Relaxed structures: GaN

In GaN, one Ga atom in 27 was replaced by Si, Ge or Pb. All runs used one cell of 54 atoms, in which the atoms and the lattice relaxed.

Si substituting for Ga in GaN (F-43m), 1 in 27, relaxed in PBE:
{"group": "F-43m", "cell": {"a": 13.643}, "sites": [["Ga", "16e", 0.1664, 0.1664, 0.6664], ["Ga", "16e", 0.1667, 0.1667, 0.3333], ["Ga", "24f", 0, 0, 0.3338], ["Ga", "48h", 0.0013, 0.1664, 0.1664], ["N", "4c", 0.25, 0.25, 0.25], ["N", "16e", 0.0763, 0.0763, 0.9237], ["N", "16e", 0.0833, 0.0833, 0.5833], ["N", "24g", 0.0832, 0.25, 0.75], ["N", "48h", 0.0832, 0.0832, 0.2501], ["Si", "4a", 0, 0, 0]]}

Si substituting for Ga in GaN (F-43m), 1 in 27, relaxed in r2SCAN+rVV10:
{"group": "F-43m", "cell": {"a": 13.465}, "sites": [["Ga", "16e", 0.1664, 0.1664, 0.6664], ["Ga", "16e", 0.1667, 0.1667, 0.3333], ["Ga", "24f", 0, 0, 0.3338], ["Ga", "48h", 0.0012, 0.1664, 0.1664], ["N", "4c", 0.25, 0.25, 0.25], ["N", "16e", 0.0765, 0.0765, 0.9235], ["N", "16e", 0.0833, 0.0833, 0.5833], ["N", "24g", 0.0832, 0.25, 0.75], ["N", "48h", 0.0832, 0.0832, 0.25], ["Si", "4a", 0, 0, 0]]}

Ge substituting for Ga in GaN (F-43m), 1 in 27, relaxed in PBE:
{"group": "F-43m", "cell": {"a": 13.676}, "sites": [["Ga", "16e", 0.1664, 0.1664, 0.6664], ["Ga", "16e", 0.1667, 0.1667, 0.3333], ["Ga", "24f", 0, 0, 0.3337], ["Ga", "48h", 0.0012, 0.1674, 0.1674], ["Ge", "4a", 0, 0, 0], ["N", "4c", 0.25, 0.25, 0.25], ["N", "16e", 0.081, 0.081, 0.919], ["N", "16e", 0.0833, 0.0833, 0.5833], ["N", "24g", 0.0835, 0.25, 0.75], ["N", "48h", 0.0833, 0.0833, 0.2501]]}

Ge substituting for Ga in GaN (F-43m), 1 in 27, relaxed in r2SCAN+rVV10:
{"group": "F-43m", "cell": {"a": 13.496}, "sites": [["Ga", "16e", 0.1664, 0.1664, 0.6664], ["Ga", "16e", 0.1667, 0.1667, 0.3333], ["Ga", "24f", 0, 0, 0.3337], ["Ga", "48h", 0.0011, 0.1673, 0.1673], ["Ge", "4a", 0, 0, 0], ["N", "4c", 0.25, 0.25, 0.25], ["N", "16e", 0.081, 0.081, 0.919], ["N", "16e", 0.0833, 0.0833, 0.5833], ["N", "24g", 0.0835, 0.25, 0.75], ["N", "48h", 0.0832, 0.0832, 0.2501]]}

Pb substituting for Ga in GaN (F-43m), 1 in 27, relaxed in PBE:
{"group": "F-43m", "cell": {"a": 13.75}, "sites": [["Ga", "16e", 0.1667, 0.1667, 0.3333], ["Ga", "16e", 0.1667, 0.1667, 0.6667], ["Ga", "24f", 0, 0, 0.3334], ["Ga", "48h", 0.0002, 0.1691, 0.1691], ["N", "4c", 0.25, 0.25, 0.25], ["N", "16e", 0.0834, 0.0834, 0.5834], ["N", "16e", 0.0929, 0.0929, 0.9071], ["N", "24g", 0.0839, 0.25, 0.75], ["N", "48h", 0.0834, 0.0834, 0.25], ["Pb", "4a", 0, 0, 0]]}

Pb substituting for Ga in GaN (F-43m), 1 in 27, relaxed in r2SCAN+rVV10:
{"group": "F-43m", "cell": {"a": 13.567}, "sites": [["Ga", "16e", 0.1667, 0.1667, 0.3333], ["Ga", "16e", 0.1668, 0.1668, 0.6668], ["Ga", "24f", 0, 0, 0.3334], ["Ga", "48h", 0.0002, 0.1691, 0.1691], ["N", "4c", 0.25, 0.25, 0.25], ["N", "16e", 0.0834, 0.0834, 0.5834], ["N", "16e", 0.0933, 0.0933, 0.9067], ["N", "24g", 0.0839, 0.25, 0.75], ["N", "48h", 0.0834, 0.0834, 0.25], ["Pb", "4a", 0, 0, 0]]}
